Relaxed structures: CrTi2Te4

The outermost plane of Te on both faces of a (110) film of CrTi2Te4 was replaced by S or Se. The film has 14 atoms in its cell. They relaxed, at the in-plane lattice that an earlier step gave it.

A (110) film of CrTi2Te4, about 7 Å thick (on the ordered crystal's own axes), spin-polarized, relaxed in PBEsol:
14
Lattice="6.7426 0.0004 0 -3.2292 6.536 0 0 0 19.2447" pbc="T T F"
Te -2.174 5.588 6.349
Te 2.024 2.773 6.891
Ti -0.004 4.382 7.391
Cr 0.107 1.112 7.781
Te 1.205 6.483 8.344
Ti 3.222 4.656 8.657
Te -1.235 3.042 9.229
Te 1.235 0.192 10.015
Ti 0.291 5.114 10.588
Te 2.308 3.287 10.9
Cr -0.107 2.122 11.464
Ti 3.518 5.388 11.854
Te 4.719 0.461 12.354
Te -1.055 4.182 12.895

A (110) film of CrTi2Te4, about 7 Å thick (on the ordered crystal's own axes), spin-polarized, relaxed in r2SCAN (doubtful):
14
Lattice="6.7426 0.0004 0 -3.2292 6.536 0 0 0 19.2447" pbc="T T F"
Te -2.194 5.621 6.145
Te 1.954 2.889 6.475
Ti 0.007 4.506 7.226
Cr 0.206 1.179 7.696
Ti 3.146 4.576 8.443
Te 1.189 6.531 8.413
Te -1.126 3.188 9.161
Te 1.127 0.046 10.084
Te 2.325 3.239 10.831
Ti 0.367 5.194 10.802
Cr -0.205 2.055 11.548
Ti 3.506 5.264 12.019
Te 4.789 0.345 12.77
Te -1.035 4.149 13.099

A (110) film of CrTi2Te4, about 7 Å thick (on the ordered crystal's own axes), with S for the outermost Te, spin-polarized, relaxed in PBEsol:
14
Lattice="6.7426 0.0004 0 -3.2292 6.536 0 0 0 19.5461" pbc="T T F"
S -2.135 5.611 6.905
Te 1.902 2.883 6.982
Ti -0.186 4.475 7.557
Cr 0.161 1.014 7.861
Te 1.21 6.445 8.556
Ti 3.32 4.68 8.725
Te -1.242 2.96 9.349
Te 1.243 0.274 10.197
Ti 0.194 5.09 10.821
Te 2.303 3.325 10.99
Cr -0.161 2.22 11.685
Ti 3.7 5.295 11.989
Te 4.841 0.351 12.564
S -1.094 4.159 12.641

A (110) film of CrTi2Te4, about 7 Å thick (on the ordered crystal's own axes), with S for the outermost Te, spin-polarized, relaxed in r2SCAN (doubtful):
14
Lattice="6.7426 0.0004 0 -3.2292 6.536 0 0 0 19.5461" pbc="T T F"
Te 1.864 3.023 6.557
S -2.167 5.651 6.722
Ti -0.132 4.625 7.376
Cr 0.308 1.135 7.791
Ti 3.214 4.643 8.495
Te 1.177 6.516 8.63
Te -1.124 3.142 9.259
Te 1.124 0.092 10.287
Te 2.336 3.254 10.916
Ti 0.3 5.127 11.052
Cr -0.308 2.098 11.755
Ti 3.645 5.146 12.17
S -1.062 4.119 12.824
Te 4.879 0.211 12.99

A (110) film of CrTi2Te4, about 7 Å thick (on the ordered crystal's own axes), with Se for the outermost Te, spin-polarized, relaxed in PBEsol:
14
Lattice="6.7426 0.0004 0 -3.2292 6.536 0 0 0 19.5461" pbc="T T F"
Se -2.153 5.594 6.738
Te 1.944 2.845 7.002
Ti -0.115 4.444 7.554
Cr 0.134 1.061 7.891
Te 1.209 6.464 8.541
Ti 3.282 4.672 8.756
Te -1.239 2.995 9.365
Te 1.239 0.239 10.181
Ti 0.232 5.098 10.79
Te 2.305 3.306 11.006
Cr -0.134 2.172 11.655
Ti 3.629 5.326 11.992
Te 4.799 0.389 12.544
Se -1.076 4.176 12.808

A (110) film of CrTi2Te4, about 7 Å thick (on the ordered crystal's own axes), with Se for the outermost Te, spin-polarized, relaxed in r2SCAN (doubtful):
14
Lattice="6.7426 0.0004 0 -3.2292 6.536 0 0 0 19.5461" pbc="T T F"
Te 1.887 2.973 6.58
Se -2.187 5.633 6.559
Ti -0.085 4.585 7.377
Cr 0.256 1.158 7.819
Ti 3.173 4.609 8.547
Te 1.184 6.531 8.602
Te -1.122 3.164 9.286
Te 1.123 0.069 10.26
Te 2.33 3.239 10.945
Ti 0.34 5.161 10.999
Cr -0.256 2.075 11.727
Ti 3.598 5.185 12.169
Te 4.856 0.261 12.966
Se -1.042 4.137 12.987
